Relaxed structures: MgCd2Zn2S5

Films of MgCd2Zn2S5 were cut with (010) or (100) faces. Each has the bulk's composition, and bare surfaces. Indices refer to the conventional cell of the ordered crystal (Imm2). On the tetragonal axes of the simpler crystal in which Mg and Zn aren't told apart, (010) is of the type {100} and (100) is of the type {100}. The in-plane lattice was held at the bulk's, and all atoms relaxed.

MgCd2Zn2S5 (Imm2), relaxed in HSE06:
{"group": "Imm2", "cell": {"a": 3.985, "b": 3.987, "c": 28.465}, "sites": [["Cd", "2a", 0, 0, 0.4028], ["Cd", "2a", 0, 0, 0.7935], ["Mg", "2a", 0, 0, 0.0073], ["S", "2b", 0, 0.5, 0.1482], ["S", "2b", 0, 0.5, 0.3482], ["S", "2b", 0, 0.5, 0.5572], ["S", "2b", 0, 0.5, 0.7387], ["S", "2b", 0, 0.5, 0.9577], ["Zn", "2a", 0, 0, 0.1935], ["Zn", "2a", 0, 0, 0.6027]]}

MgCd2Zn2S5 (Imm2), relaxed in r2SCAN:
{"group": "Imm2", "cell": {"a": 3.966, "b": 3.969, "c": 28.448}, "sites": [["Cd", "2a", 0, 0, 0.4028], ["Cd", "2a", 0, 0, 0.7929], ["Mg", "2a", 0, 0, 0.0079], ["S", "2b", 0, 0.5, 0.1482], ["S", "2b", 0, 0.5, 0.3479], ["S", "2b", 0, 0.5, 0.558], ["S", "2b", 0, 0.5, 0.7379], ["S", "2b", 0, 0.5, 0.9581], ["Zn", "2a", 0, 0, 0.1931], ["Zn", "2a", 0, 0, 0.6032]]}

The (010) surface of MgCd2Zn2S5 (Imm2), 7.9 Å film, relaxed in HSE06:
40
Lattice="28.4642 0 0 0 3.9855 0 0 0 18.9176" pbc="T T F"
S 1.186 0 6.172
S 7.598 0 6.156
S 18.548 0 6.367
S 12.758 0 6.451
S 24.18 0 6.518
Cd 2.48 1.993 6.744
Zn 8.547 1.993 6.802
Mg 13.882 1.993 7.021
Cd 19.826 1.993 7.005
Zn 25.191 1.993 7.039
Cd 5.977 0 8.071
Mg 28.358 0 8.21
Zn 11.442 0 8.344
S 4.421 1.993 8.3
Cd 17.169 0 8.454
Zn 22.96 0 8.495
S 10.129 1.993 8.472
S 26.951 1.993 8.513
S 15.606 1.993 8.698
S 21.665 1.993 8.665
S 1.374 0 10.22
S 7.433 0 10.253
S 12.719 0 10.404
S 24.361 0 10.446
Zn 8.728 1.993 10.422
Cd 2.937 1.993 10.463
S 18.653 0 10.617
Zn 25.674 1.993 10.574
Mg 14.126 1.993 10.708
Cd 20.209 1.993 10.847
Cd 5.594 0 11.912
Zn 10.959 0 11.879
Mg 28.114 0 11.897
Zn 22.779 0 12.116
Cd 16.712 0 12.174
S 9.948 1.993 12.4
S 26.99 1.993 12.467
S 4.316 1.993 12.551
S 15.418 1.993 12.746
S 21.831 1.993 12.762

The (010) surface of MgCd2Zn2S5 (Imm2), 7.9 Å film, relaxed in PBEsol:
40
Lattice="28.2424 0 0 0 3.9419 0 0 0 18.9176" pbc="T T F"
S 7.545 0 6.14
S 1.182 0 6.156
S 12.629 0 6.44
S 18.412 0 6.393
S 23.971 0 6.558
Cd 2.454 1.971 6.802
Zn 8.461 1.971 6.832
Mg 13.76 1.971 7.077
Cd 19.663 1.971 7.1
Zn 24.961 1.971 7.122
Cd 5.955 0 8.056
Mg 28.139 0 8.196
Zn 11.346 0 8.325
S 4.409 1.971 8.303
Cd 17.064 0 8.478
Zn 22.793 0 8.534
S 10.051 1.971 8.462
S 26.723 1.971 8.556
S 15.51 1.971 8.731
S 21.517 1.971 8.709
S 1.389 0 10.187
S 7.396 0 10.209
S 12.602 0 10.361
Cd 2.943 1.971 10.44
Zn 8.671 1.971 10.384
S 24.172 0 10.456
S 18.53 0 10.615
Zn 25.467 1.971 10.592
Mg 14.018 1.971 10.721
Cd 20.076 1.971 10.861
Cd 5.542 0 11.817
Zn 10.839 0 11.796
Mg 27.881 0 11.841
Cd 16.575 0 12.115
Zn 22.582 0 12.086
S 9.85 1.971 12.359
S 4.291 1.971 12.525
S 26.75 1.971 12.478
S 15.304 1.971 12.762
S 21.666 1.971 12.778

The (010) surface of MgCd2Zn2S5 (Imm2), 7.9 Å film, relaxed in r2SCAN:
40
Lattice="28.4475 0 0 0 3.9666 0 0 0 18.9176" pbc="T T F"
S 7.626 0 6.137
S 1.17 0 6.171
S 18.539 0 6.373
S 12.733 0 6.452
S 24.152 0 6.54
Cd 2.469 1.983 6.775
Zn 8.549 1.983 6.81
Mg 13.868 1.983 7.031
Cd 19.816 1.983 7.054
Zn 25.148 1.983 7.078
Cd 6.001 0 8.05
Mg 28.325 0 8.206
Zn 11.431 0 8.338
S 4.435 1.983 8.296
Cd 17.172 0 8.466
Zn 22.958 0 8.519
S 10.127 1.983 8.465
S 26.913 1.983 8.526
S 15.593 1.983 8.712
S 21.675 1.983 8.689
S 1.369 0 10.206
S 7.451 0 10.229
S 12.689 0 10.392
Zn 8.734 1.983 10.399
S 24.35 0 10.453
Cd 2.948 1.983 10.451
S 18.659 0 10.621
Zn 25.655 1.983 10.579
Mg 14.101 1.983 10.711
Cd 20.225 1.983 10.868
Zn 10.924 0 11.839
Cd 5.592 0 11.863
Mg 28.092 0 11.886
Cd 16.692 0 12.143
Zn 22.772 0 12.108
S 9.928 1.983 12.378
S 4.316 1.983 12.545
S 26.957 1.983 12.466
S 15.394 1.983 12.747
S 21.849 1.983 12.78

The (100) surface of MgCd2Zn2S5 (Imm2), 7.9 Å film, relaxed in HSE06:
40
Lattice="3.9868 0 0 0 28.4642 0 0 0 18.9128" pbc="T T F"
S 0 4.417 6.148
S 0 26.767 6.187
S 0 21.496 6.296
S 0 15.305 6.385
S 0 10.064 6.642
Zn 1.993 25.782 6.748
Cd 1.993 3.129 6.769
Cd 1.993 20.229 6.938
Mg 1.993 14.182 6.966
Zn 1.993 9.05 7.165
Mg 0 28.241 8.113
Cd 0 5.767 8.25
Zn 0 22.801 8.198
S 1.993 1.188 8.312
S 1.993 24.108 8.335
Cd 0 16.821 8.365
S 1.993 7.299 8.646
Zn 0 11.27 8.636
S 1.993 18.382 8.593
S 1.993 12.576 8.758
S 0 26.808 10.155
S 0 4.15 10.32
S 0 21.532 10.267
Zn 1.993 25.502 10.277
Cd 1.993 2.589 10.548
S 0 9.876 10.578
S 0 15.42 10.601
Zn 1.993 8.569 10.715
Cd 1.993 19.999 10.663
Mg 1.993 14.009 10.8
Zn 0 23.283 11.747
Mg 0 28.415 11.947
Cd 0 5.997 11.975
Cd 0 17.362 12.144
Zn 0 11.549 12.165
S 1.993 24.296 12.271
S 1.993 1.072 12.528
S 1.993 7.264 12.617
S 1.993 12.535 12.726
S 1.993 18.649 12.765

The (100) surface of MgCd2Zn2S5 (Imm2), 7.9 Å film, relaxed in PBEsol:
40
Lattice="3.9451 0 0 0 28.2424 0 0 0 18.9128" pbc="T T F"
S 0 4.404 6.158
S 0 26.522 6.181
S 0 21.34 6.313
S 0 15.216 6.376
S 0 9.992 6.664
Cd 1.973 3.142 6.849
Zn 1.973 25.569 6.796
Mg 1.973 14.081 7.012
Cd 1.973 20.093 7.013
Zn 1.973 8.998 7.223
Mg 0 28.003 8.101
Zn 0 22.612 8.211
S 1.973 1.184 8.336
Cd 0 5.723 8.257
S 1.973 23.899 8.35
Cd 0 16.684 8.364
S 1.973 18.234 8.62
S 1.973 7.244 8.665
Zn 0 11.161 8.654
S 1.973 12.447 8.78
S 0 26.568 10.133
S 0 21.366 10.248
S 0 4.113 10.293
Zn 1.973 25.282 10.259
Cd 1.973 2.563 10.549
S 0 9.778 10.563
S 0 15.305 10.577
Zn 1.973 8.491 10.702
Cd 1.973 19.844 10.656
Mg 1.973 13.881 10.811
Zn 0 23.119 11.69
Cd 0 5.972 11.9
Mg 0 28.202 11.9
Zn 0 11.448 12.117
Cd 0 17.263 12.064
S 1.973 24.113 12.249
S 1.973 1.094 12.537
S 1.973 7.219 12.599
S 1.973 12.4 12.731
S 1.973 18.525 12.754

The (100) surface of MgCd2Zn2S5 (Imm2), 7.9 Å film, relaxed in r2SCAN:
40
Lattice="3.9691 0 0 0 28.4475 0 0 0 18.9128" pbc="T T F"
S 0 4.432 6.138
S 0 26.724 6.189
S 0 21.505 6.305
S 0 15.288 6.379
S 0 10.06 6.66
Cd 1.985 3.149 6.808
Zn 1.985 25.758 6.768
Mg 1.985 14.155 6.967
Cd 1.985 20.239 6.988
Zn 1.985 9.063 7.202
Mg 0 28.209 8.108
Cd 0 5.773 8.241
Zn 0 22.796 8.199
S 1.985 1.178 8.312
S 1.985 24.09 8.339
Cd 0 16.796 8.364
Zn 0 11.254 8.649
S 1.985 18.366 8.613
S 1.985 7.311 8.66
S 1.985 12.552 8.765
S 0 26.776 10.148
S 0 4.143 10.3
S 0 21.535 10.253
Zn 1.985 25.478 10.264
Cd 1.985 2.572 10.549
S 0 9.866 10.573
S 0 15.402 10.6
Zn 1.985 8.572 10.713
Cd 1.985 19.996 10.671
Mg 1.985 13.985 10.805
Zn 0 23.287 11.711
Cd 0 6.015 11.925
Mg 0 28.379 11.945
Zn 0 11.535 12.145
Cd 0 17.372 12.105
S 1.985 24.284 12.253
S 1.985 1.064 12.534
S 1.985 7.281 12.608
S 1.985 12.5 12.724
S 1.985 18.656 12.775
